Relaxed structures: Sn4S5Se3

Sheets with different numbers of (0001) layers were taken from layered Sn4S5Se3, stacked as in the bulk. Each sheet stands free in vacuum, and its atoms and in-plane lattice relaxed.

Sn4S5Se3 (P3m1), relaxed in PBE+D3(BJ) (VASP):
{"group": "P3m1", "cell": {"a": 7.463, "c": 5.89}, "sites": [["S", "1a", 0, 0, 0.2533], ["S", "1c", "2/3", "1/3", 0.7584], ["S", "3d", 0.5008, 0.0015, 0.256], ["Se", "3d", 0.1676, 0.3352, 0.7318], ["Sn", "1b", "1/3", "2/3", 0.0101], ["Sn", "3d", 0.3353, 0.1676, 0.0049]]}

A sheet of Sn4S5Se3 (P3m1), 1 layer, relaxed in PBE+D3(BJ) (VASP):
12
Lattice="7.451 0 0 -3.7255 6.4527 0 0 0 16.0877" pbc="T T F"
S 0 0 6.509
S 3.725 0.001 6.498
S 1.864 3.226 6.498
S 5.587 3.226 6.498
Sn 0 2.161 7.97
Sn 3.725 2.151 7.962
Sn -1.854 5.372 7.97
Sn 1.854 5.372 7.97
S 0 4.302 9.425
Se 1.868 1.078 9.598
Se 5.583 1.078 9.598
Se 3.725 4.296 9.598

A sheet of Sn4S5Se3 (P3m1), 2 layers, relaxed in PBE+D3(BJ) (VASP):
24
Lattice="7.4588 0 0 -3.7294 6.4595 0 0 0 21.9776" pbc="T T F"
S 0 0 6.502
S -1.864 3.23 6.49
S 1.863 3.23 6.49
S 0 6.458 6.49
Sn 3.729 2.153 7.947
Sn 0 2.164 7.962
Sn -1.855 5.377 7.962
Sn 1.855 5.377 7.962
S 0 4.306 9.418
Se 1.871 1.08 9.582
Se 5.588 1.08 9.582
Se 3.729 4.299 9.582
S 0 0 12.416
S -1.86 3.233 12.4
S 1.86 3.233 12.4
S 0 6.454 12.4
Sn 0 2.165 13.874
Sn 3.729 2.153 13.851
Sn -1.854 5.377 13.874
Sn 1.855 5.377 13.874
S 0 4.306 15.329
Se 1.874 1.082 15.494
Se 5.585 1.082 15.494
Se 3.729 4.295 15.494
